NiIr2Cu5 (Pmmm)

This crystal was modelled from NiAg2Cu5 (Pmmm; itself made from Cu by substitution) by replacing Ag by Ir.

How was it computed?
We optimised the atoms and lattice with plane-wave r2SCAN in VASP, keeping the symmetry. For comparison we relaxed it with the machine-learned potential PET-OMat-S.

Computing times, on virtual CPUs of a shared AMD EPYC server
Method | k-points | One run
r2SCAN (VASP) | 15×7×6 | not given
r2SCAN (GPAW) | 15×7×6 | 4.6 min on 8 CPUs
PET-OMat-S | n/a | under 1 s on 1 CPU
One run is the wall time to compute the 8-atom cell from scratch, at fixed geometry with those k-points, plus any analysis of its bands, orbitals and charges, which differs between methods.

The properties listed below are for a state with no moment on Ni. The density of states is a broadened average over interpolated bands, and can be 20% or more from the value at the Fermi level itself.

Where are the atoms?
Orthorhombic, Pmmm (No. 47), with a = 2.589 Å, b = 5.198 Å, c = 7.287 Å
Ni 1a (0, 0, 0)
Cu 4v (1/2, 0.247, 0.248), 1g (0, 1/2, 1/2)
Ir 1c (0, 0, 1/2), 1e (0, 1/2, 0)

What is known of its stability?
At 0 K, PET-OMat-S finds no imaginary vibration in a supercell of 64 atoms. In r2SCAN it is unstable against its elements.

What does the calculation predict?
Property | r2SCAN | PET-OMat-S
Formation energy (eV/atom) | 0.101 | 0.097
Volume per atom (Å³) | 12.26 | 12.53
Bulk modulus (GPa) | n/a | 191
Density of states at E_F (states/eV per atom) | 0.92 | n/a

It has no band gap in r2SCAN, and the states at the Fermi level are mainly Ir d, Ni d and Cu d.